Relaxed structures: ScBi2FeO6

One point defect at a time was put into ScBi2FeO6: Bi vacancy (site 1 of 2); Fe-on-Bi antisite (site 1 of 2). The perfect cell has 30 atoms. Its lattice was held, and the atoms relaxed.

A neutral Bi vacancy (site 1 of 2) in ScBi2FeO6 (R3), 30-atom cell, spin-polarized, relaxed in PBE (VASP):
29
Lattice="-5.7121 0 0 2.8561 -4.9468 0 0 0 14.4132" pbc="T T T"
Bi 0 0 0.017
Sc 0 -3.298 0.695
O 1.345 -4.533 1.692
O -1.742 -3.845 1.692
O 0.397 -1.515 1.692
Bi -2.856 -1.649 2.488
Fe 0 0 3.167
O -3.093 -3.279 4.053
O -1.326 -1.04 4.053
O -4.149 -0.629 4.053
Bi 0 -3.298 5.102
Sc -2.856 -1.649 5.853
O 0.251 -4.792 6.676
O -1.419 -2.768 6.676
O 1.169 -2.334 6.676
Fe 0 -3.298 8.053
O -1.08 -4.373 8.992
O 1.471 -3.696 8.992
O -0.391 -1.825 8.992
Bi -2.856 -1.649 9.595
Sc 0 0 10.122
O -2.405 -3.194 11.21
O -4.42 -1.267 11.21
O -1.743 -0.486 11.21
Bi 0 -3.298 11.861
Fe -2.856 -1.649 12.749
O -0.412 -4.886 13.617
O 1.581 -2.86 13.617
O -1.169 -2.147 13.617

A neutral Fe-on-Bi antisite (site 1 of 2) in ScBi2FeO6 (R3), 30-atom cell, spin-polarized, relaxed in PBE (VASP):
30
Lattice="-5.7121 0 0 2.8561 -4.9468 0 0 0 14.4132" pbc="T T T"
Bi 0 0 0.101
Sc 0 -3.298 0.785
O 1.293 -4.594 1.737
O -1.769 -3.769 1.737
O 0.476 -1.53 1.737
Bi -2.856 -1.649 2.449
Fe 0 0 3.283
O -3.368 -3.201 4.104
O -1.256 -1.317 4.104
O -3.944 -0.429 4.104
Bi 0 -3.298 4.932
Sc -2.856 -1.649 5.671
O 0.889 -4.847 6.499
O -1.786 -3.293 6.499
O 0.897 -1.753 6.499
Fe 0 0 7.335
Fe 0 -3.298 8.04
O -1.271 -4.587 8.799
O 1.752 -3.754 8.799
O -0.481 -1.553 8.799
Bi -2.856 -1.649 9.636
Sc 0 0 10.299
O -2.36 -3.183 11.267
O -4.432 -1.312 11.267
O -1.776 -0.452 11.267
Bi 0 -3.298 12.025
Fe -2.856 -1.649 12.807
O -0.437 -4.884 13.689
O 1.593 -2.883 13.689
O -1.155 -2.126 13.689
